Relaxed structures: TaNb5N6

In TaNb5N6, every Ta atom was replaced by V or Mo. Each began in the structure of TaNb5N6, and the atoms and the lattice relaxed within its symmetry.

MoNb5N6 (P-6m2), relaxed in PBE (VASP):
{"group": "P-6m2", "cell": {"a": 2.973, "c": 16.646}, "sites": [["Mo", "1f", "2/3", "1/3", 0.5], ["N", "2g", 0, 0, 0.0839], ["N", "2g", 0, 0, 0.2517], ["N", "2g", 0, 0, 0.4195], ["Nb", "1c", "1/3", "2/3", 0], ["Nb", "2h", "1/3", "2/3", 0.3347], ["Nb", "2i", "2/3", "1/3", 0.1674]]}
